Tetragonal Cu4InAu3Sn4 from first principles

Cu4InAu3Sn4 was modelled from CuInSn (P42/mmc) by replacing 75% of the In by Au in an ordered pattern.

r2SCAN: meta-GGA DFT (our DFT code), gave the structure
PBEsol: plane-wave DFT (our DFT code), relaxed for itself
SevenNet-0: machine-learned potential, relaxed for itself

Computing times, on virtual CPUs of a shared AMD EPYC server
Method | k-points | One run
r2SCAN (our DFT code) | 6×6×6 | 2.2 min on 1 CPU
PBEsol (our DFT code) | 6×6×6 | 91 s on 1 CPU
LAK (VASP) | 6×6×6 | not given
SevenNet-0 | n/a | under 1 s on 1 CPU
One run is the wall time to compute the 12-atom cell from scratch, at fixed geometry with those k-points, plus any analysis of its bands, orbitals and charges, which differs between methods.

The density of states is a broadened average over interpolated bands, and can be 20% or more from the value at the Fermi level itself.

data_Cu4InAu3Sn4
_symmetry_space_group_name_H-M 'I-42m'
_symmetry_Int_Tables_number 121
_cell_length_a 6.063
_cell_length_b 6.063
_cell_length_c 12.755
_cell_angle_alpha 90
_cell_angle_beta 90
_cell_angle_gamma 90
loop_
_atom_site_label
_atom_site_fract_x
_atom_site_fract_y
_atom_site_fract_z
Cu1 0.2465 0.2465 0.1249
Au1 0 0 0.2528
Au2 0 0 0
In1 0 0 0.5
Sn1 0 0.5 0.25
Sn2 0 0.5 0

Property | r2SCAN | PBEsol | SevenNet-0
Formation energy (eV/atom) | −0.002 | −0.034 | −0.029
Volume per atom (Å³) | 19.54 | 19.15 | 20.44
Bulk modulus (GPa) | n/a | 95 | 78
Density of states within 0.4 eV of E_F (states/eV per atom) | 0.34 | 0.35 | n/a
Shear modulus (GPa) | n/a | 23 | 12
Debye temperature from elasticity (K) | n/a | 188 | 139

It has no band gap in r2SCAN.

At 0 K, r2SCAN finds no imaginary vibration at the zone centre.